LaAgPb5 (P4/mmm)

The starting structure is that of CeRhIn5 (P4/mmm), with Rh replaced by Ag and In replaced by Pb and Ce replaced by La.

Method
Structure relaxed by PBEsol in the program VASP. Relaxed separately: the machine-learned potential PET-OMAD-S.

Computing times, on virtual CPUs of a shared server
Method | k-points | One run
PBEsol (VASP) | 8×8×5 | 7.2 min on 2 CPUs
r2SCAN (VASP) | 8×8×5 | 12 min on 1 CPU
PET-OMAD-S | n/a | under 1 s on 1 CPU
One run is the wall time to compute the 7-atom cell from scratch, at fixed geometry with those k-points, plus any analysis of its bands, orbitals and charges, which differs between methods.

The density of states is a broadened average over interpolated bands, and can be 20% or more from the value at the Fermi level itself. The k-mesh alone can make changes of about 3% in the density of states, so its trend here is hardly resolved.

Structure
The crystal is tetragonal, P4/mmm (No. 123), with a = 4.997 Å, c = 8.036 Å. Its sites are Ag 1b (0, 0, 1/2); La 1a (0, 0, 0); Pb 1c (1/2, 1/2, 0), 4i (0, 1/2, 0.295).

Properties
Method | Formation energy (eV/atom) | Volume per atom (Å³) | Bulk modulus (GPa) | Density of states at E_F (states/eV per atom)
PBEsol | −0.193 | 28.67 | n/a | 0.45
PET-OMAD-S | −0.145 | 28.97 | 45 | n/a

It has no band gap in PBEsol.

Stability
At 0 K, PET-OMAD-S finds a vibration that is very soft or unstable.